Relaxed structures: InAs

In InAs, one In atom in 16 was replaced by Cd, Sn or Pb. All runs used one cell of 32 atoms, in which the atoms and the lattice relaxed.

InAs (Fm-3m), relaxed in PBEsol:
{"group": "Fm-3m", "cell": {"a": 5.656}, "sites": [["As", "4b", 0, 0, 0.5], ["In", "4a", 0, 0, 0]]}

Cd substituting for In in InAs (Fm-3m), 1 in 16, relaxed in PBEsol:
{"group": "Fmm2", "cell": {"a": 11.285, "b": 15.993, "c": 15.975}, "sites": [["As", "8b", 0.25, 0.25, 0.2502], ["As", "8b", 0.25, 0.25, 0.4999], ["As", "8c", 0, 0.1245, 0.3754], ["As", "8c", 0, 0.1246, 0.6245], ["As", "8c", 0, 0.1259, 0.874], ["As", "8c", 0, 0.1261, 0.1259], ["As", "8d", 0.2484, 0, 0.0001], ["As", "8d", 0.2499, 0, 0.2498], ["Cd", "4a", 0, 0, 0.0001], ["In", "4a", 0, 0, 0.2495], ["In", "4a", 0, 0, 0.5001], ["In", "4a", 0, 0, 0.7501], ["In", "8c", 0, 0.2497, 0.9998], ["In", "8c", 0, 0.25, 0.7501], ["In", "16e", 0.25, 0.1248, 0.3751], ["In", "16e", 0.25, 0.1251, 0.6249]]}

Cd substituting for In in InAs (Fm-3m), 1 in 16, relaxed in r2SCAN (doubtful: this method may have relaxed the cell to another structure than the given one):
{"group": "Fmm2", "cell": {"a": 11.368, "b": 16.069, "c": 16.069}, "sites": [["As", "8b", 0.25, 0.25, 0.25], ["As", "8b", 0.25, 0.25, 0.4999], ["As", "8c", 0, 0.1224, 0.3774], ["As", "8c", 0, 0.1226, 0.6226], ["As", "8c", 0, 0.1294, 0.1295], ["As", "8c", 0, 0.1295, 0.8707], ["As", "8d", 0.2402, 0, 0.0001], ["As", "8d", 0.2497, 0, 0.75], ["Cd", "4a", 0, 0, 0.0001], ["In", "4a", 0, 0, 0.2491], ["In", "4a", 0, 0, 0.5001], ["In", "4a", 0, 0, 0.7508], ["In", "8c", 0, 0.2493, 0.9999], ["In", "8c", 0, 0.25, 0.2501], ["In", "16e", 0.2494, 0.1247, 0.3752], ["In", "16e", 0.2494, 0.1249, 0.6248]]}

Cd substituting for In in InAs (Fm-3m), 1 in 16, relaxed in HSE06 (doubtful: this method may have relaxed the cell to another structure than the given one):
{"group": "Fmm2", "cell": {"a": 11.381, "b": 16.051, "c": 16.052}, "sites": [["As", "8b", 0.25, 0.25, 0.0007], ["As", "8b", 0.25, 0.25, 0.2507], ["As", "8c", 0, 0.121, 0.6218], ["As", "8c", 0, 0.1211, 0.3797], ["As", "8c", 0, 0.1315, 0.8691], ["As", "8c", 0, 0.1315, 0.1321], ["As", "8d", 0.2337, 0, 0.0006], ["As", "8d", 0.2498, 0, 0.2506], ["Cd", "4a", 0, 0, 0.0007], ["In", "4a", 0, 0, 0.2496], ["In", "4a", 0, 0, 0.5007], ["In", "4a", 0, 0, 0.7517], ["In", "8c", 0, 0.2489, 0.0006], ["In", "8c", 0, 0.25, 0.2507], ["In", "16e", 0.249, 0.1246, 0.6253], ["In", "16e", 0.249, 0.1246, 0.376]]}

Sn substituting for In in InAs (Fm-3m), 1 in 16, relaxed in PBEsol:
{"group": "Im-3m", "cell": {"a": 11.315}, "sites": [["As", "8c", 0.25, 0.25, 0.25], ["As", "12d", 0, 0.25, 0.5], ["As", "12e", 0, 0, 0.2504], ["In", "6b", 0, 0, 0.5], ["In", "24h", 0, 0.25, 0.25], ["Sn", "2a", 0, 0, 0]]}

Sn substituting for In in InAs (Fm-3m), 1 in 16, relaxed in r2SCAN:
{"group": "Im-3m", "cell": {"a": 11.378}, "sites": [["As", "8c", 0.25, 0.25, 0.25], ["As", "12d", 0, 0.25, 0.5], ["As", "12e", 0, 0, 0.2499], ["In", "6b", 0, 0, 0.5], ["In", "24h", 0, 0.25, 0.25], ["Sn", "2a", 0, 0, 0]]}

Sn substituting for In in InAs (Fm-3m), 1 in 16, relaxed in HSE06:
{"group": "Im-3m", "cell": {"a": 11.357}, "sites": [["As", "8c", 0.25, 0.25, 0.25], ["As", "12d", 0, 0.25, 0.5], ["As", "12e", 0, 0, 0.2497], ["In", "6b", 0, 0, 0.5], ["In", "24h", 0, 0.2499, 0.2499], ["Sn", "2a", 0, 0, 0]]}

Pb substituting for In in InAs (Fm-3m), 1 in 16, relaxed in PBEsol:
{"group": "Im-3m", "cell": {"a": 11.339}, "sites": [["As", "8c", 0.25, 0.25, 0.25], ["As", "12d", 0, 0.25, 0.5], ["As", "12e", 0, 0, 0.2582], ["In", "6b", 0, 0, 0.5], ["In", "24h", 0, 0.2502, 0.2502], ["Pb", "2a", 0, 0, 0]]}

Pb substituting for In in InAs (Fm-3m), 1 in 16, relaxed in r2SCAN:
{"group": "Im-3m", "cell": {"a": 11.406}, "sites": [["As", "8c", 0.25, 0.25, 0.25], ["As", "12d", 0, 0.25, 0.5], ["As", "12e", 0, 0, 0.2587], ["In", "6b", 0, 0, 0.5], ["In", "24h", 0, 0.2502, 0.2502], ["Pb", "2a", 0, 0, 0]]}

Pb substituting for In in InAs (Fm-3m), 1 in 16, relaxed in HSE06:
{"group": "Im-3m", "cell": {"a": 11.387}, "sites": [["As", "8c", 0.25, 0.25, 0.25], ["As", "12d", 0, 0.25, 0.5], ["As", "12e", 0, 0, 0.2589], ["In", "6b", 0, 0, 0.5], ["In", "24h", 0, 0.2501, 0.2501], ["Pb", "2a", 0, 0, 0]]}
